Relaxed structures: Zr2Sn3Se10

A uniaxial stress strained Zr2Sn3Se10 along [010]. Positive strain is tensile. Indices refer to the conventional cell of the ordered crystal (C2/m). On the hexagonal axes of the simpler crystal in which Zr and Sn aren't told apart, [010] is of the type <11-20>. The atoms and the rest of the lattice relaxed, so that the only stress is the imposed one.

Zr2Sn3Se10 (C2/m), relaxed in r2SCAN+D3(BJ) (VASP):
{"group": "C2/m", "cell": {"a": 14.048, "b": 3.805, "c": 14.709, "beta": 92.46}, "sites": [["Se", "4i", 0.0336, 0.5, 0.1838], ["Se", "4i", 0.0609, 0, 0.6142], ["Se", "4i", 0.1351, 0, 0.9841], ["Se", "4i", 0.1713, 0.5, 0.4129], ["Se", "4i", 0.2338, 0.5, 0.7786], ["Sn", "2b", 0, 0.5, 0], ["Sn", "4i", 0.102, 0, 0.8008], ["Zr", "4i", 0.1917, 0.5, 0.5923]]}

Zr2Sn3Se10 (C2/m), relaxed in rev-vdW-DF2 (VASP):
{"group": "C2/m", "cell": {"a": 13.93, "b": 3.819, "c": 14.747, "beta": 93.12}, "sites": [["Se", "4i", 0.035, 0.5, 0.1858], ["Se", "4i", 0.0592, 0, 0.6114], ["Se", "4i", 0.1389, 0, 0.9862], ["Se", "4i", 0.1696, 0.5, 0.4113], ["Se", "4i", 0.239, 0.5, 0.7771], ["Sn", "2b", 0, 0.5, 0], ["Sn", "4i", 0.1045, 0, 0.8008], ["Zr", "4i", 0.191, 0.5, 0.5903]]}

Zr2Sn3Se10 (C2/m), relaxed in LDA (SIESTA):
{"group": "C2/m", "cell": {"a": 13.485, "b": 3.788, "c": 14.532, "beta": 94.53}, "sites": [["Se", "4i", 0.038, 0.5, 0.1882], ["Se", "4i", 0.0584, 0, 0.6094], ["Se", "4i", 0.1428, 0, 0.9879], ["Se", "4i", 0.1649, 0.5, 0.411], ["Se", "4i", 0.2449, 0.5, 0.779], ["Sn", "2b", 0, 0.5, 0], ["Sn", "4i", 0.1057, 0, 0.8], ["Zr", "4i", 0.1935, 0.5, 0.5915]]}

Zr2Sn3Se10 (C2/m), -1.6% uniaxial strain along [010], relaxed in r2SCAN+D3(BJ) (VASP):
{"group": "C2/m", "cell": {"a": 14.13, "b": 3.744, "c": 14.74, "beta": 92.61}, "sites": [["Se", "4i", 0.0336, 0.5, 0.1839], ["Se", "4i", 0.0603, 0, 0.6141], ["Se", "4i", 0.1351, 0, 0.9844], ["Se", "4i", 0.1711, 0.5, 0.4127], ["Se", "4i", 0.2336, 0.5, 0.7785], ["Sn", "2b", 0, 0.5, 0], ["Sn", "4i", 0.102, 0, 0.801], ["Zr", "4i", 0.1914, 0.5, 0.5919]]}

Zr2Sn3Se10 (C2/m), -1.6% uniaxial strain along [010], relaxed in rev-vdW-DF2 (VASP):
{"group": "C2/m", "cell": {"a": 14.029, "b": 3.758, "c": 14.779, "beta": 93.21}, "sites": [["Se", "4i", 0.0346, 0.5, 0.1858], ["Se", "4i", 0.0589, 0, 0.6116], ["Se", "4i", 0.1388, 0, 0.9864], ["Se", "4i", 0.1695, 0.5, 0.4111], ["Se", "4i", 0.2389, 0.5, 0.7769], ["Sn", "2b", 0, 0.5, 0], ["Sn", "4i", 0.1048, 0, 0.8013], ["Zr", "4i", 0.1908, 0.5, 0.59]]}

Zr2Sn3Se10 (C2/m), -1.6% uniaxial strain along [010], relaxed in LDA (SIESTA):
{"group": "C2/m", "cell": {"a": 13.594, "b": 3.728, "c": 14.55, "beta": 94.67}, "sites": [["Se", "4i", 0.0378, 0.5, 0.1883], ["Se", "4i", 0.0579, 0, 0.6094], ["Se", "4i", 0.1426, 0, 0.9882], ["Se", "4i", 0.1649, 0.5, 0.4107], ["Se", "4i", 0.2445, 0.5, 0.779], ["Sn", "2b", 0, 0.5, 0], ["Sn", "4i", 0.1057, 0, 0.8004], ["Zr", "4i", 0.1932, 0.5, 0.5913]]}

Zr2Sn3Se10 (C2/m), -0.8% uniaxial strain along [010], relaxed in r2SCAN+D3(BJ) (VASP):
{"group": "C2/m", "cell": {"a": 14.089, "b": 3.774, "c": 14.725, "beta": 92.54}, "sites": [["Se", "4i", 0.0336, 0.5, 0.1838], ["Se", "4i", 0.0606, 0, 0.6141], ["Se", "4i", 0.1351, 0, 0.9843], ["Se", "4i", 0.1712, 0.5, 0.4128], ["Se", "4i", 0.2337, 0.5, 0.7786], ["Sn", "2b", 0, 0.5, 0], ["Sn", "4i", 0.102, 0, 0.8009], ["Zr", "4i", 0.1915, 0.5, 0.5921]]}

Zr2Sn3Se10 (C2/m), -0.8% uniaxial strain along [010], relaxed in rev-vdW-DF2 (VASP):
{"group": "C2/m", "cell": {"a": 13.98, "b": 3.788, "c": 14.763, "beta": 93.16}, "sites": [["Se", "4i", 0.0348, 0.5, 0.1858], ["Se", "4i", 0.0591, 0, 0.6115], ["Se", "4i", 0.1388, 0, 0.9863], ["Se", "4i", 0.1696, 0.5, 0.4112], ["Se", "4i", 0.2389, 0.5, 0.777], ["Sn", "2b", 0, 0.5, 0], ["Sn", "4i", 0.1046, 0, 0.8011], ["Zr", "4i", 0.1909, 0.5, 0.5902]]}

Zr2Sn3Se10 (C2/m), -0.8% uniaxial strain along [010], relaxed in LDA (SIESTA):
{"group": "C2/m", "cell": {"a": 13.539, "b": 3.758, "c": 14.54, "beta": 94.6}, "sites": [["Se", "4i", 0.0379, 0.5, 0.1883], ["Se", "4i", 0.0581, 0, 0.6093], ["Se", "4i", 0.1427, 0, 0.9881], ["Se", "4i", 0.1649, 0.5, 0.4108], ["Se", "4i", 0.2447, 0.5, 0.779], ["Sn", "2b", 0, 0.5, 0], ["Sn", "4i", 0.1057, 0, 0.8002], ["Zr", "4i", 0.1933, 0.5, 0.5913]]}

Zr2Sn3Se10 (C2/m), +0.8% uniaxial strain along [010], relaxed in r2SCAN+D3(BJ) (VASP):
{"group": "C2/m", "cell": {"a": 14.007, "b": 3.835, "c": 14.693, "beta": 92.38}, "sites": [["Se", "4i", 0.0337, 0.5, 0.1836], ["Se", "4i", 0.0611, 0, 0.6142], ["Se", "4i", 0.1351, 0, 0.9839], ["Se", "4i", 0.1713, 0.5, 0.413], ["Se", "4i", 0.2338, 0.5, 0.7787], ["Sn", "2b", 0, 0.5, 0], ["Sn", "4i", 0.1019, 0, 0.8006], ["Zr", "4i", 0.192, 0.5, 0.5925]]}

Zr2Sn3Se10 (C2/m), +0.8% uniaxial strain along [010], relaxed in rev-vdW-DF2 (VASP):
{"group": "C2/m", "cell": {"a": 13.879, "b": 3.849, "c": 14.733, "beta": 93.07}, "sites": [["Se", "4i", 0.0352, 0.5, 0.1858], ["Se", "4i", 0.0595, 0, 0.6113], ["Se", "4i", 0.1389, 0, 0.986], ["Se", "4i", 0.1695, 0.5, 0.4114], ["Se", "4i", 0.2391, 0.5, 0.7771], ["Sn", "2b", 0, 0.5, 0], ["Sn", "4i", 0.1044, 0, 0.8006], ["Zr", "4i", 0.1913, 0.5, 0.5905]]}

Zr2Sn3Se10 (C2/m), +0.8% uniaxial strain along [010], relaxed in LDA (SIESTA):
{"group": "C2/m", "cell": {"a": 13.429, "b": 3.818, "c": 14.518, "beta": 94.49}, "sites": [["Se", "4i", 0.0381, 0.5, 0.1883], ["Se", "4i", 0.0586, 0, 0.6093], ["Se", "4i", 0.1429, 0, 0.9879], ["Se", "4i", 0.1648, 0.5, 0.4111], ["Se", "4i", 0.2452, 0.5, 0.7791], ["Sn", "2b", 0, 0.5, 0], ["Sn", "4i", 0.1056, 0, 0.7998], ["Zr", "4i", 0.1937, 0.5, 0.5916]]}

Zr2Sn3Se10 (C2/m), +1.6% uniaxial strain along [010], relaxed in r2SCAN+D3(BJ) (VASP):
{"group": "C2/m", "cell": {"a": 13.964, "b": 3.865, "c": 14.674, "beta": 92.32}, "sites": [["Se", "4i", 0.0338, 0.5, 0.1836], ["Se", "4i", 0.0615, 0, 0.6142], ["Se", "4i", 0.1351, 0, 0.9837], ["Se", "4i", 0.1713, 0.5, 0.4132], ["Se", "4i", 0.2339, 0.5, 0.7788], ["Sn", "2b", 0, 0.5, 0], ["Sn", "4i", 0.1018, 0, 0.8005], ["Zr", "4i", 0.1923, 0.5, 0.5928]]}

Zr2Sn3Se10 (C2/m), +1.6% uniaxial strain along [010], relaxed in rev-vdW-DF2 (VASP):
{"group": "C2/m", "cell": {"a": 13.825, "b": 3.88, "c": 14.719, "beta": 93.01}, "sites": [["Se", "4i", 0.0355, 0.5, 0.1857], ["Se", "4i", 0.0597, 0, 0.6113], ["Se", "4i", 0.139, 0, 0.9858], ["Se", "4i", 0.1694, 0.5, 0.4116], ["Se", "4i", 0.2392, 0.5, 0.7772], ["Sn", "2b", 0, 0.5, 0], ["Sn", "4i", 0.1042, 0, 0.8004], ["Zr", "4i", 0.1915, 0.5, 0.5907]]}

Zr2Sn3Se10 (C2/m), +1.6% uniaxial strain along [010], relaxed in LDA (SIESTA):
{"group": "C2/m", "cell": {"a": 13.368, "b": 3.849, "c": 14.508, "beta": 94.45}, "sites": [["Se", "4i", 0.0383, 0.5, 0.1882], ["Se", "4i", 0.0588, 0, 0.6093], ["Se", "4i", 0.1431, 0, 0.9878], ["Se", "4i", 0.1647, 0.5, 0.4113], ["Se", "4i", 0.2455, 0.5, 0.7791], ["Sn", "2b", 0, 0.5, 0], ["Sn", "4i", 0.1057, 0, 0.7997], ["Zr", "4i", 0.1939, 0.5, 0.5918]]}

Zr2Sn3Se10 (C2/m), +1.6% uniaxial strain along [010], other dimensions held, relaxed in r2SCAN+D3(BJ) (VASP):
{"group": "C2/m", "cell": {"a": 14.051, "b": 3.865, "c": 14.708, "beta": 92.47}, "sites": [["Se", "4i", 0.0332, 0.5, 0.1836], ["Se", "4i", 0.0621, 0, 0.6142], ["Se", "4i", 0.1344, 0, 0.9838], ["Se", "4i", 0.1721, 0.5, 0.4131], ["Se", "4i", 0.233, 0.5, 0.7787], ["Sn", "2b", 0, 0.5, 0], ["Sn", "4i", 0.1017, 0, 0.8006], ["Zr", "4i", 0.1921, 0.5, 0.5925]]}

Zr2Sn3Se10 (C2/m), +1.6% uniaxial strain along [010], other dimensions held, relaxed in rev-vdW-DF2 (VASP):
{"group": "C2/m", "cell": {"a": 13.929, "b": 3.88, "c": 14.747, "beta": 93.12}, "sites": [["Se", "4i", 0.0346, 0.5, 0.1857], ["Se", "4i", 0.0605, 0, 0.6113], ["Se", "4i", 0.1382, 0, 0.986], ["Se", "4i", 0.1705, 0.5, 0.4114], ["Se", "4i", 0.2382, 0.5, 0.7771], ["Sn", "2b", 0, 0.5, 0], ["Sn", "4i", 0.1043, 0, 0.8006], ["Zr", "4i", 0.1912, 0.5, 0.5904]]}

Zr2Sn3Se10 (C2/m), +1.6% uniaxial strain along [010], other dimensions held, relaxed in LDA (SIESTA):
{"group": "C2/m", "cell": {"a": 13.486, "b": 3.849, "c": 14.532, "beta": 94.53}, "sites": [["Se", "4i", 0.0375, 0.5, 0.1882], ["Se", "4i", 0.0595, 0, 0.6092], ["Se", "4i", 0.1421, 0, 0.9878], ["Se", "4i", 0.1661, 0.5, 0.411], ["Se", "4i", 0.244, 0.5, 0.7789], ["Sn", "2b", 0, 0.5, 0], ["Sn", "4i", 0.1054, 0, 0.7998], ["Zr", "4i", 0.1934, 0.5, 0.5914]]}
